Relaxed structures: MnGeS4

Sheets with different numbers of (100) layers were taken from layered MnGeS4, stacked as in the bulk. Indices refer to the conventional cell of the ordered crystal (C2/m). Each sheet stands free in vacuum, and its atoms and in-plane lattice relaxed.

MnGeS4 (C2/m), spin-polarized, relaxed in LDA (CP2K) (doubtful: it relaxed to a cell whose proportions differ from the given one's by over 8%):
{"group": "C2/m", "cell": {"a": 11.788, "b": 3.346, "c": 5.895, "beta": 119.88}, "sites": [["Ge", "2d", 0, 0.5, 0.5], ["Mn", "2a", 0, 0, 0], ["S", "4i", 0.1246, 0.5, 0.9653], ["S", "4i", 0.1278, 0, 0.4447]]}

A sheet of MnGeS4 (C2/m), 1 layer, spin-polarized, relaxed in r2SCAN+rVV10 (our DFT code):
6
Lattice="5.8856 0 0 0 3.3727 0 0 0 15.6947" pbc="T T F"
S 3.959 0 6.496
S 0.949 1.686 6.523
Mn 0 0 7.847
Ge 2.943 1.686 7.847
S 1.927 0 9.199
S 4.937 1.686 9.172

A sheet of MnGeS4 (C2/m), 1 layer, spin-polarized, relaxed in rVV10 (our DFT code):
6
Lattice="6.0156 0 0 0 3.3866 0 0 0 15.6947" pbc="T T F"
S 4.103 0 6.47
S 0.962 1.693 6.508
Mn 0 0 7.847
Ge 3.008 1.693 7.847
S 1.912 0 9.224
S 5.053 1.693 9.186

A sheet of MnGeS4 (C2/m), 1 layer, spin-polarized, relaxed in LDA (CP2K):
6
Lattice="5.8363 0 0 0 3.2663 0 0 0 15.6947" pbc="T T F"
S 3.982 0 6.501
S 0.945 1.633 6.537
Mn 0 0 7.847
Ge 2.918 1.633 7.847
S 1.854 0 9.194
S 4.892 1.633 9.158

A sheet of MnGeS4 (C2/m), 2 layers, spin-polarized, relaxed in r2SCAN+rVV10 (our DFT code):
12
Lattice="5.8899 0 0 0 3.375 0 0 0 21.1639" pbc="T T F"
S 3.953 0 6.34
S 0.936 1.688 6.37
Mn 5.88 0 7.699
Ge 2.933 1.688 7.686
S 1.921 0 9.041
S 4.926 1.688 9.019
S 3.935 0 12.145
S 1.051 1.688 12.123
Ge 0.039 0 13.478
Mn 2.982 1.688 13.465
S 2.035 0 14.794
S 4.908 1.688 14.823

A sheet of MnGeS4 (C2/m), 2 layers, spin-polarized, relaxed in rVV10 (our DFT code):
12
Lattice="6.0228 0 0 0 3.4016 0 0 0 21.1639" pbc="T T F"
S 4.134 0 6.385
S 0.975 1.701 6.428
Ge 3.031 1.701 7.738
Mn 0.024 0 7.78
S 1.948 0 9.124
S 5.077 1.701 9.098
S 1.09 1.701 12.039
S 3.984 0 12.066
Ge 0.008 0 13.426
Mn 3.015 1.701 13.384
S 2.063 0 14.736
S 4.927 1.701 14.779

A sheet of MnGeS4 (C2/m), 2 layers, spin-polarized, relaxed in LDA (CP2K):
12
Lattice="5.862 0 0 0 3.3189 0 0 0 21.1639" pbc="T T F"
S 4.005 0 6.696
S 0.918 1.659 6.743
Ge 2.922 1.659 7.983
Mn 0 0 8.064
S 1.872 0 9.342
S 4.912 1.659 9.322
S 3.907 0 11.842
S 1.085 1.659 11.822
Mn 2.957 1.659 13.1
Ge 0.035 0 13.181
S 2.039 0 14.421
S 4.815 1.659 14.468
